Crystal record: In6As5Sb (Cm)

The starting structure is that of InAs (F-43m), with 1/6 of the As replaced by Sb in one ordered arrangement.

PBEsol: plane-wave DFT (GPAW), gave the structure
PET-OMAD-S: machine-learned potential, relaxed for itself

Computing times, on virtual CPUs of a shared server
Method | k-points | One run
PBEsol (GPAW) | 4×4×4 | 3.2 min on 4 CPUs
PET-OMAD-S | n/a | under 1 s on 1 CPU
One run is the wall time to compute the 12-atom cell from scratch, at fixed geometry with those k-points, plus any analysis of its bands, orbitals and charges, which differs between methods.

The crystal is monoclinic (Cm). Its primitive cell in POSCAR format:
In6As5Sb
1.0
3.762 -6.5234 0.0009
3.762 6.5234 0.0009
-2.5063 0 7.0997
As In Sb
5 6 1
Direct
0.6679 0.9991 0.0011
0.1642 0.5019 0.4999
0.9991 0.6679 0.0011
0.8335 0.8335 0.4991
0.5019 0.1642 0.4999
0.792 0.1246 0.3743
0.2882 0.6388 0.8708
0.1246 0.792 0.3743
0.9432 0.9432 0.8691
0.6388 0.2882 0.8708
0.4623 0.4623 0.3903
0.3341 0.3341 0.9993

Method | Formation energy (eV/atom) | Volume per atom (Å³) | Bulk modulus (GPa) | Highest TO phonon at Γ (cm⁻¹)
PBEsol | −0.177 | 29.04 | 54 | 223
PET-OMAD-S | −0.169 | 29.26 | 51 | 221

It has no band gap in PBEsol.

At 0 K, PBEsol finds no imaginary vibration at the zone centre.